Relaxed structures: B5P3Sb2

Biaxial strain was applied to B5P3Sb2 in the (0001) plane. Positive strain is tensile. Indices refer to the conventional cell of the ordered crystal (R3m). On the cubic axes of the simpler crystal in which P and Sb aren't told apart, (0001) is of the type {111}. The atoms and the rest of the lattice relaxed, so that the only stress is the imposed one.

B5P3Sb2 (R3m), relaxed in LDA (VASP):
{"group": "R3m", "cell": {"a": 3.392, "c": 41.656}, "sites": [["B", "3a", 0, 0, 0.0026], ["B", "3a", 0, 0, 0.1992], ["B", "3a", 0, 0, 0.3974], ["B", "3a", 0, 0, 0.6081], ["B", "3a", 0, 0, 0.7914], ["P", "3a", 0, 0, 0.3506], ["P", "3a", 0, 0, 0.7456], ["P", "3a", 0, 0, 0.9557], ["Sb", "3a", 0, 0, 0.1459], ["Sb", "3a", 0, 0, 0.5535]]}

B5P3Sb2 (R3m), +1% biaxial strain in the (0001) plane, relaxed in r2SCAN (our DFT code):
{"group": "R3m", "cell": {"a": 3.456, "c": 41.877}, "sites": [["B", "3a", 0, 0, 0.0025], ["B", "3a", 0, 0, 0.1994], ["B", "3a", 0, 0, 0.3976], ["B", "3a", 0, 0, 0.6077], ["B", "3a", 0, 0, 0.792], ["P", "3a", 0, 0, 0.3507], ["P", "3a", 0, 0, 0.7459], ["P", "3a", 0, 0, 0.9555], ["Sb", "3a", 0, 0, 0.1459], ["Sb", "3a", 0, 0, 0.553]]}

B5P3Sb2 (R3m), +1% biaxial strain in the (0001) plane, relaxed in PBEsol (our DFT code):
{"group": "R3m", "cell": {"a": 3.439, "c": 41.7}, "sites": [["B", "3a", 0, 0, 0.2082], ["B", "3a", 0, 0, 0.3921], ["B", "3a", 0, 0, 0.6024], ["B", "3a", 0, 0, 0.8006], ["B", "3a", 0, 0, 0.9975], ["P", "3a", 0, 0, 0.0445], ["P", "3a", 0, 0, 0.2543], ["P", "3a", 0, 0, 0.6494], ["Sb", "3a", 0, 0, 0.4468], ["Sb", "3a", 0, 0, 0.8541]]}

B5P3Sb2 (R3m), +1% biaxial strain in the (0001) plane, relaxed in HSE06 (our DFT code):
{"group": "R3m", "cell": {"a": 3.443, "c": 41.736}, "sites": [["B", "3a", 0, 0, 0.208], ["B", "3a", 0, 0, 0.3923], ["B", "3a", 0, 0, 0.6024], ["B", "3a", 0, 0, 0.8006], ["B", "3a", 0, 0, 0.9975], ["P", "3a", 0, 0, 0.0446], ["P", "3a", 0, 0, 0.2542], ["P", "3a", 0, 0, 0.6494], ["Sb", "3a", 0, 0, 0.447], ["Sb", "3a", 0, 0, 0.8541]]}

B5P3Sb2 (R3m), +2% biaxial strain in the (0001) plane, relaxed in r2SCAN (our DFT code):
{"group": "R3m", "cell": {"a": 3.491, "c": 41.789}, "sites": [["B", "3a", 0, 0, 0.0024], ["B", "3a", 0, 0, 0.1996], ["B", "3a", 0, 0, 0.3976], ["B", "3a", 0, 0, 0.6077], ["B", "3a", 0, 0, 0.7922], ["P", "3a", 0, 0, 0.3506], ["P", "3a", 0, 0, 0.7459], ["P", "3a", 0, 0, 0.9554], ["Sb", "3a", 0, 0, 0.1458], ["Sb", "3a", 0, 0, 0.5528]]}

B5P3Sb2 (R3m), +2% biaxial strain in the (0001) plane, relaxed in PBEsol (our DFT code):
{"group": "R3m", "cell": {"a": 3.473, "c": 41.599}, "sites": [["B", "3a", 0, 0, 0.0025], ["B", "3a", 0, 0, 0.1995], ["B", "3a", 0, 0, 0.3976], ["B", "3a", 0, 0, 0.6078], ["B", "3a", 0, 0, 0.792], ["P", "3a", 0, 0, 0.3505], ["P", "3a", 0, 0, 0.7457], ["P", "3a", 0, 0, 0.9554], ["Sb", "3a", 0, 0, 0.1458], ["Sb", "3a", 0, 0, 0.553]]}

B5P3Sb2 (R3m), +2% biaxial strain in the (0001) plane, relaxed in HSE06 (our DFT code):
{"group": "R3m", "cell": {"a": 3.477, "c": 41.644}, "sites": [["B", "3a", 0, 0, 0.0025], ["B", "3a", 0, 0, 0.1996], ["B", "3a", 0, 0, 0.3977], ["B", "3a", 0, 0, 0.6076], ["B", "3a", 0, 0, 0.7923], ["P", "3a", 0, 0, 0.3506], ["P", "3a", 0, 0, 0.7459], ["P", "3a", 0, 0, 0.9554], ["Sb", "3a", 0, 0, 0.1458], ["Sb", "3a", 0, 0, 0.5528]]}

B5P3Sb2 (R3m), +3% biaxial strain in the (0001) plane, relaxed in r2SCAN (our DFT code):
{"group": "R3m", "cell": {"a": 3.525, "c": 41.704}, "sites": [["B", "3a", 0, 0, 0.2076], ["B", "3a", 0, 0, 0.3924], ["B", "3a", 0, 0, 0.6024], ["B", "3a", 0, 0, 0.8003], ["B", "3a", 0, 0, 0.9976], ["P", "3a", 0, 0, 0.0447], ["P", "3a", 0, 0, 0.254], ["P", "3a", 0, 0, 0.6494], ["Sb", "3a", 0, 0, 0.4474], ["Sb", "3a", 0, 0, 0.8543]]}

B5P3Sb2 (R3m), +3% biaxial strain in the (0001) plane, relaxed in PBEsol (our DFT code):
{"group": "R3m", "cell": {"a": 3.507, "c": 41.502}, "sites": [["B", "3a", 0, 0, 0.0025], ["B", "3a", 0, 0, 0.1997], ["B", "3a", 0, 0, 0.3977], ["B", "3a", 0, 0, 0.6078], ["B", "3a", 0, 0, 0.7923], ["P", "3a", 0, 0, 0.3505], ["P", "3a", 0, 0, 0.7457], ["P", "3a", 0, 0, 0.9553], ["Sb", "3a", 0, 0, 0.1457], ["Sb", "3a", 0, 0, 0.5528]]}

B5P3Sb2 (R3m), +3% biaxial strain in the (0001) plane, relaxed in LDA (VASP):
{"group": "R3m", "cell": {"a": 3.494, "c": 41.343}, "sites": [["B", "3a", 0, 0, 0.0026], ["B", "3a", 0, 0, 0.1997], ["B", "3a", 0, 0, 0.3976], ["B", "3a", 0, 0, 0.6079], ["B", "3a", 0, 0, 0.7921], ["P", "3a", 0, 0, 0.3505], ["P", "3a", 0, 0, 0.7457], ["P", "3a", 0, 0, 0.9554], ["Sb", "3a", 0, 0, 0.1457], ["Sb", "3a", 0, 0, 0.5529]]}

B5P3Sb2 (R3m), +3% biaxial strain in the (0001) plane, relaxed in HSE06 (our DFT code):
{"group": "R3m", "cell": {"a": 3.511, "c": 41.556}, "sites": [["B", "3a", 0, 0, 0.0025], ["B", "3a", 0, 0, 0.1997], ["B", "3a", 0, 0, 0.3977], ["B", "3a", 0, 0, 0.6076], ["B", "3a", 0, 0, 0.7925], ["P", "3a", 0, 0, 0.3505], ["P", "3a", 0, 0, 0.7459], ["P", "3a", 0, 0, 0.9553], ["Sb", "3a", 0, 0, 0.1457], ["Sb", "3a", 0, 0, 0.5527]]}

B5P3Sb2 (R3m), +3% biaxial strain in the (0001) plane, other dimensions held, relaxed in r2SCAN (our DFT code):
{"group": "R3m", "cell": {"a": 3.525, "c": 41.97}, "sites": [["B", "3a", 0, 0, 0.2077], ["B", "3a", 0, 0, 0.3924], ["B", "3a", 0, 0, 0.6024], ["B", "3a", 0, 0, 0.8004], ["B", "3a", 0, 0, 0.9976], ["P", "3a", 0, 0, 0.0446], ["P", "3a", 0, 0, 0.254], ["P", "3a", 0, 0, 0.6493], ["Sb", "3a", 0, 0, 0.4473], ["Sb", "3a", 0, 0, 0.8543]]}

B5P3Sb2 (R3m), +3% biaxial strain in the (0001) plane, other dimensions held, relaxed in PBEsol (our DFT code):
{"group": "R3m", "cell": {"a": 3.507, "c": 41.804}, "sites": [["B", "3a", 0, 0, 0.0025], ["B", "3a", 0, 0, 0.1996], ["B", "3a", 0, 0, 0.3976], ["B", "3a", 0, 0, 0.6078], ["B", "3a", 0, 0, 0.7922], ["P", "3a", 0, 0, 0.3506], ["P", "3a", 0, 0, 0.7458], ["P", "3a", 0, 0, 0.9554], ["Sb", "3a", 0, 0, 0.1457], ["Sb", "3a", 0, 0, 0.5528]]}

B5P3Sb2 (R3m), +3% biaxial strain in the (0001) plane, other dimensions held, relaxed in HSE06 (our DFT code):
{"group": "R3m", "cell": {"a": 3.511, "c": 41.832}, "sites": [["B", "3a", 0, 0, 0.0024], ["B", "3a", 0, 0, 0.1996], ["B", "3a", 0, 0, 0.3977], ["B", "3a", 0, 0, 0.6076], ["B", "3a", 0, 0, 0.7924], ["P", "3a", 0, 0, 0.3506], ["P", "3a", 0, 0, 0.7459], ["P", "3a", 0, 0, 0.9553], ["Sb", "3a", 0, 0, 0.1457], ["Sb", "3a", 0, 0, 0.5527]]}
